Relaxed structures: K2ZrF6

One point defect at a time was put into K2ZrF6: Zr vacancy; K interstitial. The perfect cell has 54 atoms. Its lattice was held, and the atoms relaxed.

K2ZrF6 (C2/c), relaxed in HSE06:
{"group": "C2/c", "cell": {"a": 6.594, "b": 11.546, "c": 7.0, "beta": 90.0}, "sites": [["F", "8f", 0.0406, 0.4027, 0.4562], ["F", "8f", 0.1894, 0.312, 0.7788], ["F", "8f", 0.2126, 0.0166, 0.7905], ["K", "8f", 0.0211, 0.1587, 0.5038], ["Zr", "4e", 0, 0.455, 0.75]]}

K2ZrF6 (C2/c), relaxed in PBEsol:
{"group": "C2/c", "cell": {"a": 6.534, "b": 11.423, "c": 6.936, "beta": 90.29}, "sites": [["F", "8f", 0.0386, 0.401, 0.4548], ["F", "8f", 0.191, 0.3085, 0.7778], ["F", "8f", 0.2091, 0.0153, 0.7875], ["K", "8f", 0.0214, 0.1579, 0.5035], ["Zr", "4e", 0, 0.4537, 0.75]]}

K2ZrF6 (C2/c), relaxed in r2SCAN:
{"group": "C2/c", "cell": {"a": 6.553, "b": 11.379, "c": 6.936, "beta": 90.96}, "sites": [["F", "8f", 0.0386, 0.4004, 0.4545], ["F", "8f", 0.1909, 0.3069, 0.7793], ["F", "8f", 0.209, 0.0148, 0.7848], ["K", "8f", 0.0232, 0.1569, 0.503], ["Zr", "4e", 0, 0.4528, 0.75]]}

K2ZrF6 (C2/c), relaxed in r2SCAN+rVV10:
{"group": "C2/c", "cell": {"a": 6.515, "b": 11.253, "c": 6.889, "beta": 91.34}, "sites": [["F", "8f", 0.0379, 0.3991, 0.9536], ["F", "8f", 0.192, 0.3043, 0.2795], ["F", "8f", 0.2073, 0.0142, 0.2827], ["K", "8f", 0.0238, 0.1561, 0.0021], ["Zr", "4e", 0, 0.4517, 0.25]]}

A neutral Zr vacancy in K2ZrF6 (C2/c), 54-atom cell, relaxed in HSE06:
{"group": "C2", "cell": {"a": 15.474, "b": 11.546, "c": 9.616, "beta": 111.49}, "sites": [["F", "4c", 0.071, 0.0601, 0.1217], ["F", "4c", 0.0732, 0.2657, 0.2077], ["F", "4c", 0.0815, 0.8225, 0.6244], ["F", "4c", 0.0832, 0.2231, 0.6385], ["F", "4c", 0.0849, 0.758, 0.1199], ["F", "4c", 0.0854, 0.9413, 0.6454], ["F", "4c", 0.0877, 0.3406, 0.9699], ["F", "4c", 0.0884, 0.5598, 0.2172], ["F", "4c", 0.0918, 0.1455, 0.8895], ["F", "4c", 0.0951, 0.6481, 0.4694], ["F", "4c", 0.0953, 0.4302, 0.725], ["F", "4c", 0.0964, 0.8548, 0.3577], ["F", "4c", 0.2396, 0.2617, 0.4603], ["F", "4c", 0.241, 0.7309, 0.9459], ["F", "4c", 0.2417, 0.4329, 0.9567], ["F", "4c", 0.2422, 0.5575, 0.4436], ["F", "4c", 0.2482, 0.3437, 0.7127], ["F", "4c", 0.249, 0.6488, 0.2], ["K", "4c", 0.0742, 0.9061, 0.9191], ["K", "4c", 0.085, 0.0985, 0.4049], ["K", "4c", 0.0895, 0.4123, 0.436], ["K", "4c", 0.0939, 0.5832, 0.9385], ["K", "4c", 0.2214, 0.4039, 0.2331], ["K", "4c", 0.2428, 0.5781, 0.7299], ["Zr", "2a", 0, 0.2022, 0], ["Zr", "4c", 0.1621, 0.7065, 0.338], ["Zr", "4c", 0.1717, 0.2871, 0.8406]]}

A neutral Zr vacancy in K2ZrF6 (C2/c), 54-atom cell, relaxed in PBEsol:
{"group": "C2", "cell": {"a": 15.304, "b": 11.423, "c": 9.554, "beta": 111.57}, "sites": [["F", "4c", 0.07, 0.0538, 0.1221], ["F", "4c", 0.0767, 0.5723, 0.241], ["F", "4c", 0.0787, 0.2607, 0.2089], ["F", "4c", 0.0787, 0.2291, 0.6371], ["F", "4c", 0.084, 0.344, 0.9664], ["F", "4c", 0.0896, 0.8516, 0.3372], ["F", "4c", 0.0903, 0.9394, 0.6552], ["F", "4c", 0.0933, 0.145, 0.8912], ["F", "4c", 0.0939, 0.7522, 0.1081], ["F", "4c", 0.0952, 0.4367, 0.7229], ["F", "4c", 0.0954, 0.8035, 0.5964], ["F", "4c", 0.1028, 0.6687, 0.5098], ["F", "4c", 0.233, 0.557, 0.4522], ["F", "4c", 0.2348, 0.2676, 0.468], ["F", "4c", 0.2396, 0.4372, 0.961], ["F", "4c", 0.2408, 0.7303, 0.9507], ["F", "4c", 0.2461, 0.1461, 0.7858], ["F", "4c", 0.25, 0.8497, 0.2816], ["K", "4c", 0.0723, 0.9039, 0.9075], ["K", "4c", 0.0815, 0.0794, 0.4136], ["K", "4c", 0.0883, 0.4029, 0.4374], ["K", "4c", 0.0978, 0.5836, 0.9364], ["K", "4c", 0.2287, 0.4038, 0.2397], ["K", "4c", 0.2499, 0.5821, 0.7411], ["Zr", "2a", 0, 0.1985, 0], ["Zr", "4c", 0.1656, 0.7114, 0.3339], ["Zr", "4c", 0.1694, 0.2906, 0.8405]]}

A neutral Zr vacancy in K2ZrF6 (C2/c), 54-atom cell, relaxed in r2SCAN:
{"group": "C2", "cell": {"a": 15.243, "b": 11.379, "c": 9.622, "beta": 111.62}, "sites": [["F", "4c", 0.0713, 0.0535, 0.121], ["F", "4c", 0.0772, 0.2612, 0.2091], ["F", "4c", 0.0795, 0.2284, 0.6369], ["F", "4c", 0.08, 0.5671, 0.2358], ["F", "4c", 0.0857, 0.3435, 0.9691], ["F", "4c", 0.089, 0.9359, 0.6511], ["F", "4c", 0.0898, 0.8544, 0.3414], ["F", "4c", 0.0903, 0.7548, 0.1125], ["F", "4c", 0.093, 0.8039, 0.5951], ["F", "4c", 0.0933, 0.144, 0.8896], ["F", "4c", 0.0944, 0.437, 0.7249], ["F", "4c", 0.0993, 0.6641, 0.5004], ["F", "4c", 0.2358, 0.2674, 0.4653], ["F", "4c", 0.2359, 0.5568, 0.4518], ["F", "4c", 0.2388, 0.7313, 0.95], ["F", "4c", 0.2413, 0.4382, 0.9592], ["F", "4c", 0.2482, 0.1462, 0.7891], ["F", "4c", 0.2495, 0.3495, 0.7152], ["K", "4c", 0.0709, 0.9017, 0.9062], ["K", "4c", 0.0802, 0.0838, 0.4092], ["K", "4c", 0.0893, 0.4054, 0.4401], ["K", "4c", 0.097, 0.5834, 0.9411], ["K", "4c", 0.2262, 0.4051, 0.2376], ["K", "4c", 0.2471, 0.5845, 0.7375], ["Zr", "2a", 0, 0.1981, 0], ["Zr", "4c", 0.1644, 0.7109, 0.3361], ["Zr", "4c", 0.1703, 0.2907, 0.8405]]}

A neutral Zr vacancy in K2ZrF6 (C2/c), 54-atom cell, relaxed in r2SCAN+rVV10:
{"group": "C2", "cell": {"a": 15.101, "b": 11.253, "c": 9.591, "beta": 111.68}, "sites": [["F", "4c", 0.072, 0.0512, 0.1214], ["F", "4c", 0.0772, 0.2608, 0.2099], ["F", "4c", 0.079, 0.2281, 0.6363], ["F", "4c", 0.0802, 0.5637, 0.2343], ["F", "4c", 0.086, 0.3441, 0.9698], ["F", "4c", 0.0879, 0.7553, 0.1139], ["F", "4c", 0.0887, 0.8559, 0.3434], ["F", "4c", 0.0888, 0.9381, 0.6502], ["F", "4c", 0.092, 0.8053, 0.5961], ["F", "4c", 0.094, 0.4387, 0.7246], ["F", "4c", 0.0943, 0.1425, 0.8898], ["F", "4c", 0.0971, 0.6621, 0.4984], ["F", "4c", 0.2359, 0.2672, 0.4633], ["F", "4c", 0.2365, 0.555, 0.4529], ["F", "4c", 0.2366, 0.7325, 0.9488], ["F", "4c", 0.2422, 0.4405, 0.9589], ["F", "4c", 0.249, 0.1454, 0.7896], ["F", "4c", 0.2499, 0.8505, 0.2861], ["K", "4c", 0.0708, 0.8998, 0.905], ["K", "4c", 0.0797, 0.0846, 0.408], ["K", "4c", 0.0894, 0.4054, 0.4413], ["K", "4c", 0.0965, 0.5835, 0.9427], ["K", "4c", 0.2257, 0.4054, 0.2364], ["K", "4c", 0.2462, 0.5865, 0.7366], ["Zr", "2a", 0, 0.1969, 0], ["Zr", "4c", 0.1634, 0.7103, 0.3374], ["Zr", "4c", 0.1709, 0.2912, 0.8404]]}

A neutral K interstitial in K2ZrF6 (C2/c), 54-atom cell, spin-polarized, relaxed in HSE06:
55
Lattice="3.262 -5.7731 7.0159 3.262 5.7731 7.0159 -6.6282 0 6.9668" pbc="T T T"
K -0.027 -1.762 3.553
F -1.263 0.123 4.989
F 1.644 1.904 4.959
Zr -3.225 0.686 5.214
F 1.155 -3.543 5.413
F 1.429 -0.464 5.616
F -2.673 -0.871 6.72
K -0.011 1.915 6.934
K 2.986 4.093 7.043
K -0.111 -1.844 7.07
F 3.001 1.111 7.308
F -3.551 1.223 7.344
F 1.943 -5.511 8.358
F 2.038 -2.188 8.513
F -1.38 0.241 8.63
Zr -3.284 -0.469 8.724
Zr 3.254 -0.529 8.741
F -1.333 3.562 8.679
F 1.337 0.11 8.939
F 1.254 3.516 8.871
F -2.041 -2.159 8.95
F -5.219 0.078 9.005
F 0.325 -4.495 10.246
F -3.18 1.147 10.158
F 3.384 1.156 10.21
K -0.08 1.748 10.16
K 2.998 -3.929 10.294
K 0.053 -1.733 10.585
F -3.51 -1.129 10.774
F 3.016 -1.118 10.79
F -0.062 4.707 10.971
F 5.172 -0.09 11.957
F -1.355 -3.559 12.072
F -1.457 0.216 12.055
F 1.887 2.188 12.133
Zr -3.49 0.528 12.208
Zr 3.239 0.529 12.283
F -2.678 2.424 12.321
F 1.143 -3.364 12.479
F 1.335 -0.196 12.531
K -0.503 3.071 12.727
F -1.734 5.512 12.702
F 3.545 -1.094 13.622
F -2.968 -1.098 13.666
K -3.203 -3.926 13.978
K -0.194 -1.854 14.043
F 2.985 1.175 14.314
K 0.527 1.329 14.63
F -1.159 3.613 15.248
F -1.456 0.189 15.619
Zr 3.275 -0.509 15.82
F -2.132 -2.197 15.876
F 1.391 0.224 16.574
K -0.108 -1.782 17.435
K -0.294 1.955 17.608

A neutral K interstitial in K2ZrF6 (C2/c), 54-atom cell, spin-polarized, relaxed in PBEsol:
55
Lattice="3.2148 -5.7114 6.9438 3.2148 5.7114 6.9438 -6.5862 0 6.9204" pbc="T T T"
K 0.076 -1.763 3.562
F -1.249 0.093 4.839
F 1.616 1.943 4.94
Zr -3.195 0.707 5.177
F 1.154 -3.495 5.409
F 1.361 -0.414 5.628
F -2.61 -0.834 6.66
K -0.041 1.82 6.865
K -0.145 -1.845 7.032
K 2.955 4.026 6.973
F 3.01 1.132 7.253
F -3.553 1.247 7.291
F 1.886 -5.475 8.323
F 1.974 -2.182 8.439
F -1.3 3.558 8.535
Zr -3.297 -0.463 8.646
F -1.373 0.244 8.585
Zr 3.209 -0.527 8.657
F 1.295 0.14 8.842
F -2.058 -2.165 8.888
F -5.251 0.077 8.926
F 1.245 3.518 8.856
F 0.282 -4.454 10.072
F -3.205 1.158 10.07
F 3.369 1.162 10.098
K -0.097 1.724 10.098
K 2.947 -3.862 10.212
K 0.024 -1.691 10.475
F -3.577 -1.131 10.704
F 2.939 -1.118 10.702
F -0.1 4.648 10.786
F -1.387 -3.466 11.949
F 5.119 -0.133 11.85
F -1.46 0.194 11.941
F 1.833 2.19 12.034
Zr -3.494 0.528 12.11
Zr 3.175 0.519 12.165
F -2.655 2.413 12.195
F 1.14 -3.276 12.319
F 1.271 -0.211 12.498
K -0.521 3.112 12.585
F -1.755 5.433 12.595
F -2.98 -1.104 13.539
F 3.479 -1.11 13.572
K -3.189 -3.911 13.867
K -0.292 -1.824 13.864
F 2.875 1.122 14.25
K 0.415 1.362 14.45
F -1.21 3.537 15.083
F -1.432 0.144 15.508
F -2.157 -2.22 15.732
Zr 3.221 -0.503 15.666
F 1.343 0.174 16.298
K -0.168 -1.776 17.255
K -0.324 1.896 17.453

A neutral K interstitial in K2ZrF6 (C2/c), 54-atom cell, spin-polarized, relaxed in r2SCAN:
55
Lattice="3.1838 -5.6895 6.9247 3.1838 5.6895 6.9247 -6.6453 0 6.9581" pbc="T T T"
K 0.016 -1.736 3.528
F -1.276 0.102 4.928
F 1.589 1.948 4.931
Zr -3.244 0.701 5.184
F 1.133 -3.46 5.39
F 1.346 -0.422 5.576
F -2.683 -0.846 6.688
K -0.068 1.824 6.887
K 2.901 4.012 6.946
K -0.202 -1.807 7.01
F 2.982 1.131 7.24
F -3.599 1.243 7.318
F 1.853 -5.445 8.267
F 1.934 -2.198 8.404
Zr 3.161 -0.544 8.635
F -1.431 0.213 8.635
F -1.388 3.502 8.576
Zr -3.358 -0.468 8.667
F 1.235 0.114 8.773
F 1.191 3.451 8.803
F -2.126 -2.182 8.892
F -5.307 0.079 8.943
F 0.259 -4.417 10.094
F -3.27 1.162 10.088
F 3.274 1.164 10.076
K -0.115 1.709 10.108
K 2.886 -3.872 10.187
K -0.031 -1.689 10.456
F -3.608 -1.13 10.72
F 2.89 -1.125 10.676
F -0.143 4.614 10.825
F 5.058 -0.11 11.83
F -1.457 -3.445 11.946
F -1.522 0.226 12.007
F 1.791 2.22 12.008
Zr -3.571 0.54 12.13
Zr 3.12 0.536 12.15
F -2.748 2.424 12.221
F 1.061 -3.261 12.337
F 1.194 -0.169 12.398
K -0.588 3.041 12.596
F -1.84 5.413 12.593
F 3.387 -1.107 13.501
F -3.065 -1.108 13.556
K -3.266 -3.905 13.868
K -0.358 -1.802 13.876
F 2.813 1.156 14.199
K 0.345 1.307 14.474
F -1.314 3.52 15.095
Zr 3.135 -0.509 15.647
F -1.541 0.143 15.562
F -2.253 -2.227 15.748
F 1.268 0.209 16.389
K -0.24 -1.744 17.257
K -0.45 1.9 17.445

A neutral K interstitial in K2ZrF6 (C2/c), 54-atom cell, spin-polarized, relaxed in r2SCAN+rVV10:
55
Lattice="3.1424 -5.6265 6.8658 3.1424 5.6265 6.8658 -6.6292 0 6.9313" pbc="T T T"
K -0.006 -1.704 3.48
F -1.277 0.108 4.927
F 1.571 1.98 4.909
Zr -3.25 0.694 5.145
F 1.127 -3.39 5.349
F 1.299 -0.393 5.512
F -2.69 -0.837 6.651
K -0.09 1.795 6.848
K 2.849 3.95 6.878
K -0.229 -1.767 6.956
F 2.963 1.136 7.185
F -3.607 1.244 7.272
F 1.821 -5.394 8.197
F 1.882 -2.199 8.339
F -1.433 3.438 8.535
Zr -3.375 -0.468 8.616
Zr 3.111 -0.55 8.563
F -1.45 0.204 8.599
F 1.188 0.115 8.676
F 1.152 3.377 8.721
F -2.145 -2.182 8.834
F -5.319 0.082 8.882
F 0.245 -4.355 10.017
F -3.296 1.166 10.021
F 3.223 1.164 9.985
K 2.842 -3.839 10.115
K -0.14 1.685 10.058
K -0.06 -1.664 10.366
F 2.838 -1.124 10.596
F -3.623 -1.127 10.659
F -0.154 4.537 10.766
F 5.004 -0.105 11.743
F -1.497 -3.394 11.847
F -1.544 0.215 11.948
F 1.759 2.236 11.91
Zr -3.591 0.545 12.057
Zr 3.068 0.545 12.057
F -2.751 2.412 12.132
F 1.012 -3.209 12.252
F 1.132 -0.137 12.282
K -0.602 2.969 12.532
F -1.877 5.343 12.501
F 3.307 -1.108 13.384
F -3.11 -1.114 13.461
K -3.293 -3.878 13.768
K -0.413 -1.768 13.772
F 2.764 1.168 14.094
K 0.312 1.261 14.399
F -1.372 3.458 14.997
Zr 3.058 -0.514 15.526
F -1.571 0.126 15.473
F -2.29 -2.233 15.64
F 1.221 0.22 16.342
K -0.293 -1.718 17.135
K -0.532 1.882 17.316
